Relaxed structures: Al3P2Sb

Biaxial strain was applied to Al3P2Sb in the (001) plane. Positive strain is tensile. Indices refer to the conventional cell of the ordered crystal (I-4m2). The atoms and the rest of the lattice relaxed, so that the only stress is the imposed one.

Al3P2Sb (I-4m2), relaxed in PBE+D3 (CP2K):
{"group": "I-4m2", "cell": {"a": 4.047, "c": 17.105}, "sites": [["Al", "2a", 0, 0, 0], ["Al", "4e", 0, 0, 0.3465], ["P", "4f", 0, 0.5, 0.0764], ["Sb", "2d", 0, 0.5, 0.75]]}

Al3P2Sb (I-4m2), -0.8% biaxial strain in the (001) plane, relaxed in PBEsol (VASP):
{"group": "I-4m2", "cell": {"a": 4.001, "c": 17.194}, "sites": [["Al", "2a", 0, 0, 0], ["Al", "4e", 0, 0, 0.3466], ["P", "4f", 0, 0.5, 0.0766], ["Sb", "2d", 0, 0.5, 0.75]]}

Al3P2Sb (I-4m2), -0.8% biaxial strain in the (001) plane, relaxed in PBE+D3 (CP2K):
{"group": "I-4m2", "cell": {"a": 4.015, "c": 17.238}, "sites": [["Al", "2a", 0, 0, 0], ["Al", "4e", 0, 0, 0.3464], ["P", "4f", 0, 0.5, 0.0766], ["Sb", "2d", 0, 0.5, 0.75]]}

Al3P2Sb (I-4m2), +0.8% biaxial strain in the (001) plane, relaxed in PBEsol (VASP):
{"group": "I-4m2", "cell": {"a": 4.066, "c": 16.903}, "sites": [["Al", "2a", 0, 0, 0], ["Al", "4e", 0, 0, 0.3469], ["P", "4f", 0, 0.5, 0.0763], ["Sb", "2d", 0, 0.5, 0.75]]}

Al3P2Sb (I-4m2), +0.8% biaxial strain in the (001) plane, relaxed in PBE+D3 (CP2K):
{"group": "I-4m2", "cell": {"a": 4.08, "c": 16.969}, "sites": [["Al", "2a", 0, 0, 0], ["Al", "4e", 0, 0, 0.3466], ["P", "4f", 0, 0.5, 0.0763], ["Sb", "2d", 0, 0.5, 0.75]]}

Al3P2Sb (I-4m2), +1.6% biaxial strain in the (001) plane, relaxed in PBEsol (VASP):
{"group": "I-4m2", "cell": {"a": 4.098, "c": 16.752}, "sites": [["Al", "2a", 0, 0, 0], ["Al", "4e", 0, 0, 0.347], ["P", "4f", 0, 0.5, 0.0761], ["Sb", "2d", 0, 0.5, 0.75]]}

Al3P2Sb (I-4m2), +1.6% biaxial strain in the (001) plane, relaxed in PBE+D3 (CP2K):
{"group": "I-4m2", "cell": {"a": 4.112, "c": 16.83}, "sites": [["Al", "2a", 0, 0, 0], ["Al", "4e", 0, 0, 0.3468], ["P", "4f", 0, 0.5, 0.0761], ["Sb", "2d", 0, 0.5, 0.75]]}

Al3P2Sb (I-4m2), +1.6% biaxial strain in the (001) plane, other dimensions held, relaxed in PBEsol (VASP):
{"group": "I-4m2", "cell": {"a": 4.098, "c": 17.05}, "sites": [["Al", "2a", 0, 0, 0], ["Al", "4e", 0, 0, 0.3467], ["P", "4f", 0, 0.5, 0.0763], ["Sb", "2d", 0, 0.5, 0.75]]}

Al3P2Sb (I-4m2), +1.6% biaxial strain in the (001) plane, other dimensions held, relaxed in PBE+D3 (CP2K):
{"group": "I-4m2", "cell": {"a": 4.112, "c": 17.105}, "sites": [["Al", "2a", 0, 0, 0], ["Al", "4e", 0, 0, 0.3465], ["P", "4f", 0, 0.5, 0.0763], ["Sb", "2d", 0, 0.5, 0.75]]}
